Relaxed structures: SbNbS4

The amount of Ge in SbNbS4 was varied, by putting it in place of one Sb atom in cells of 54 and 24 atoms. In each cell the atoms and the lattice relaxed.

Ge substituting for Sb in SbNbS4 (P-6m2), 11.1% Ge, relaxed in rVV10:
{"group": "P-6m2", "cell": {"a": 10.488, "c": 12.227}, "sites": [["Ge", "1b", 0, 0, 0.5], ["Nb", "3j", 0.222, 0.111, 0], ["Nb", "3j", 0.2224, 0.4448, 0], ["Nb", "3j", 0.5551, 0.1102, 0], ["S", "2g", 0, 0, 0.1256], ["S", "2h", "1/3", "2/3", 0.1256], ["S", "2i", "2/3", "1/3", 0.1249], ["S", "6n", 0.2086, 0.1043, 0.3629], ["S", "6n", 0.2223, 0.4445, 0.3571], ["S", "6n", 0.5563, 0.1127, 0.3572], ["S", "12o", 0.3332, 0.0002, 0.1256], ["Sb", "1d", "1/3", "2/3", 0.5], ["Sb", "1f", "2/3", "1/3", 0.5], ["Sb", "6m", 0.331, 0.0002, 0.5]]}

Ge substituting for Sb in SbNbS4 (P-6m2), 25% Ge, relaxed in rVV10:
{"group": "P-6m2", "cell": {"a": 6.972, "c": 12.095}, "sites": [["Ge", "1b", 0, 0, 0.5], ["Nb", "1c", "1/3", "2/3", 0], ["Nb", "3j", 0.3336, 0.1668, 0], ["S", "2g", 0, 0, 0.1268], ["S", "2h", "1/3", "2/3", 0.357], ["S", "6n", 0.3167, 0.1584, 0.3612], ["S", "6n", 0.5001, 0.0003, 0.1272], ["Sb", "3k", 0.5006, 0.0013, 0.5]]}
